Relaxed structures: InSb

The outermost plane of Sb on both faces of a (110) film of InSb was replaced by N, P or As. The film has 12 atoms in its cell. They relaxed, at the in-plane lattice that an earlier step gave it.

A (110) film of InSb, about 14 Å thick, relaxed in LDA:
12
Lattice="6.4503 0 0 0 4.5611 0 0 0 24.4031" pbc="T T F"
Sb 4.934 0 6.207
In 3.602 2.281 7.072
In 6.31 0 8.653
Sb 1.477 2.281 8.848
Sb 4.743 0 10.994
In 3.123 2.281 11.13
In 6.348 0 13.273
Sb 1.518 2.281 13.409
Sb 4.702 0 15.555
In 3.084 2.281 15.75
In 0.377 0 17.331
Sb 1.709 2.281 18.196

A (110) film of InSb, about 14 Å thick, with N for the outermost Sb, relaxed in LDA:
12
Lattice="6.4503 0 0 0 4.5611 0 0 0 24.9896" pbc="T T F"
In 4.06 2.281 7.619
N 4.493 0 7.789
In 6.289 0 8.896
Sb 1.524 2.281 8.972
Sb 4.755 0 11.323
In 3.068 2.281 11.341
In 6.293 0 13.649
Sb 1.53 2.281 13.666
Sb 4.75 0 16.017
In 3.063 2.281 16.093
N 1.268 2.281 17.201
In 0.835 0 17.371

A (110) film of InSb, about 14 Å thick, with P for the outermost Sb, relaxed in LDA:
12
Lattice="6.4503 0 0 0 4.5611 0 0 0 24.9896" pbc="T T F"
P 4.856 0 6.895
In 3.762 2.281 7.478
In 6.298 0 8.97
Sb 1.469 2.281 9.066
Sb 4.721 0 11.314
In 3.083 2.281 11.382
In 6.308 0 13.608
Sb 1.496 2.281 13.675
Sb 4.694 0 15.924
In 3.072 2.281 16.02
In 0.537 0 17.511
P 1.631 2.281 18.095

A (110) film of InSb, about 14 Å thick, with As for the outermost Sb, relaxed in LDA:
12
Lattice="6.4503 0 0 0 4.5611 0 0 0 24.9896" pbc="T T F"
As 4.893 0 6.753
In 3.715 2.281 7.437
In 6.297 0 8.967
Sb 1.47 2.281 9.088
Sb 4.723 0 11.307
In 3.091 2.281 11.394
In 6.316 0 13.596
Sb 1.498 2.281 13.683
Sb 4.696 0 15.902
In 3.072 2.281 16.023
In 0.49 0 17.552
As 1.668 2.281 18.236
